Relaxed structures: Al3Ag

One point defect at a time was put into Al3Ag: Ag-on-Al antisite; Ag vacancy. The perfect cell has 32 atoms. Its lattice was held, and the atoms relaxed.

A neutral Ag-on-Al antisite in Al3Ag (Pm-3m), 32-atom cell, relaxed in PBE (GPAW):
{"group": "P4/mmm", "cell": {"a": 8.158, "c": 8.158}, "sites": [["Ag", "1a", 0, 0, 0], ["Ag", "4j", 0.2525, 0.2525, 0], ["Ag", "4k", 0.2471, 0.2471, 0.5], ["Al", "1b", 0, 0, 0.5], ["Al", "1c", 0.5, 0.5, 0], ["Al", "1d", 0.5, 0.5, 0.5], ["Al", "2e", 0, 0.5, 0.5], ["Al", "2f", 0, 0.5, 0], ["Al", "8s", 0, 0.2493, 0.2476], ["Al", "8t", 0.249, 0.5, 0.2503]]}

A neutral Ag vacancy in Al3Ag (Pm-3m), 32-atom cell, relaxed in PBE (GPAW):
{"group": "Pm-3m", "cell": {"a": 8.158}, "sites": [["Ag", "1b", 0.5, 0.5, 0.5], ["Ag", "3c", 0, 0.5, 0.5], ["Ag", "3d", 0, 0, 0.5], ["Al", "12i", 0, 0.2457, 0.2457], ["Al", "12j", 0.2504, 0.2504, 0.5]]}
